Relaxed structures: MgTi2O5

In MgTi2O5, every Ti atom was replaced by Si, Ge or Nb. Each began in the structure of MgTi2O5, and the atoms and the lattice relaxed within its symmetry.

MgTi2O5 (Cmcm), relaxed in HSE06 (VASP):
{"group": "Cmcm", "cell": {"a": 3.719, "b": 9.706, "c": 10.003}, "sites": [["Mg", "4c", 0, 0.1953, 0.75], ["O", "4c", 0, 0.2159, 0.25], ["O", "8f", 0, 0.0462, 0.6124], ["O", "8f", 0, 0.3133, 0.5621], ["Ti", "8f", 0, 0.1328, 0.0671]]}

MgTi2O5 (Cmcm), relaxed in SG4 (VASP):
{"group": "Cmcm", "cell": {"a": 3.73, "b": 9.71, "c": 9.988}, "sites": [["Mg", "4c", 0, 0.1972, 0.75], ["O", "4c", 0, 0.2161, 0.25], ["O", "8f", 0, 0.0466, 0.6133], ["O", "8f", 0, 0.3137, 0.562], ["Ti", "8f", 0, 0.133, 0.0664]]}

MgSi2O5 (Cmcm), relaxed in PBEsol (VASP):
{"group": "Cmcm", "cell": {"a": 3.238, "b": 9.796, "c": 9.571}, "sites": [["Mg", "4c", 0, 0.199, 0.75], ["O", "4c", 0, 0.179, 0.25], ["O", "8f", 0, 0.0563, 0.606], ["O", "8f", 0, 0.3275, 0.5599], ["Si", "8f", 0, 0.1119, 0.0725]]}

MgSi2O5 (Cmcm), relaxed in SG4 (VASP):
{"group": "Cmcm", "cell": {"a": 3.242, "b": 9.758, "c": 9.546}, "sites": [["Mg", "4c", 0, 0.1991, 0.75], ["O", "4c", 0, 0.1795, 0.25], ["O", "8f", 0, 0.056, 0.6063], ["O", "8f", 0, 0.3272, 0.5593], ["Si", "8f", 0, 0.1125, 0.0718]]}

MgGe2O5 (Cmcm), relaxed in HSE06 (VASP):
{"group": "Cmcm", "cell": {"a": 3.585, "b": 9.686, "c": 9.704}, "sites": [["Ge", "8f", 0, 0.1291, 0.0642], ["Mg", "4c", 0, 0.1937, 0.75], ["O", "4c", 0, 0.2062, 0.25], ["O", "8f", 0, 0.05, 0.6111], ["O", "8f", 0, 0.3128, 0.5553]]}

MgGe2O5 (Cmcm), relaxed in PBEsol (VASP):
{"group": "Cmcm", "cell": {"a": 3.632, "b": 9.704, "c": 9.721}, "sites": [["Ge", "8f", 0, 0.1301, 0.0634], ["Mg", "4c", 0, 0.1947, 0.75], ["O", "4c", 0, 0.2081, 0.25], ["O", "8f", 0, 0.0497, 0.6122], ["O", "8f", 0, 0.3113, 0.5551]]}

MgGe2O5 (Cmcm), relaxed in r2SCAN (VASP):
{"group": "Cmcm", "cell": {"a": 3.617, "b": 9.665, "c": 9.698}, "sites": [["Ge", "8f", 0, 0.1302, 0.0637], ["Mg", "4c", 0, 0.1944, 0.75], ["O", "4c", 0, 0.2082, 0.25], ["O", "8f", 0, 0.0498, 0.612], ["O", "8f", 0, 0.3123, 0.5551]]}

MgGe2O5 (Cmcm), relaxed in SG4 (VASP):
{"group": "Cmcm", "cell": {"a": 3.636, "b": 9.684, "c": 9.707}, "sites": [["Ge", "8f", 0, 0.1303, 0.0631], ["Mg", "4c", 0, 0.1949, 0.75], ["O", "4c", 0, 0.2084, 0.25], ["O", "8f", 0, 0.0496, 0.6123], ["O", "8f", 0, 0.3115, 0.5549]]}

MgNb2O5 (Cmcm), relaxed in HSE06 (VASP):
{"group": "Cmcm", "cell": {"a": 3.714, "b": 10.875, "c": 9.778}, "sites": [["Mg", "4c", 0, 0.1808, 0.75], ["Nb", "8f", 0, 0.1207, 0.0941], ["O", "4c", 0, 0.2454, 0.25], ["O", "8f", 0, 0.058, 0.6047], ["O", "8f", 0, 0.3254, 0.5751]]}

MgNb2O5 (Cmcm), relaxed in SG4 (VASP):
{"group": "Cmcm", "cell": {"a": 3.705, "b": 10.851, "c": 9.771}, "sites": [["Mg", "4c", 0, 0.1818, 0.75], ["Nb", "8f", 0, 0.1218, 0.092], ["O", "4c", 0, 0.2467, 0.25], ["O", "8f", 0, 0.0572, 0.6057], ["O", "8f", 0, 0.3221, 0.5713]]}

MgSi2O5 (Cmcm), held on the lattice of MgTi2O5, relaxed in HSE06 (VASP):
{"group": "Cmcm", "cell": {"a": 3.719, "b": 9.706, "c": 10.003}, "sites": [["Mg", "4c", 0, 0.1914, 0.75], ["O", "4c", 0, 0.2021, 0.25], ["O", "8f", 0, 0.0428, 0.6038], ["O", "8f", 0, 0.3093, 0.5456], ["Si", "8f", 0, 0.1307, 0.0533]]}

MgSi2O5 (Cmcm), held on the lattice of MgTi2O5, relaxed in PBEsol (VASP):
{"group": "Cmcm", "cell": {"a": 3.728, "b": 9.715, "c": 9.991}, "sites": [["Mg", "4c", 0, 0.1918, 0.75], ["O", "4c", 0, 0.2017, 0.25], ["O", "8f", 0, 0.0434, 0.6048], ["O", "8f", 0, 0.3091, 0.5463], ["Si", "8f", 0, 0.1307, 0.0545]]}

MgSi2O5 (Cmcm), held on the lattice of MgTi2O5, relaxed in SG4 (VASP):
{"group": "Cmcm", "cell": {"a": 3.73, "b": 9.71, "c": 9.988}, "sites": [["Mg", "4c", 0, 0.1922, 0.75], ["O", "4c", 0, 0.202, 0.25], ["O", "8f", 0, 0.0432, 0.6048], ["O", "8f", 0, 0.3091, 0.546], ["Si", "8f", 0, 0.1308, 0.0539]]}
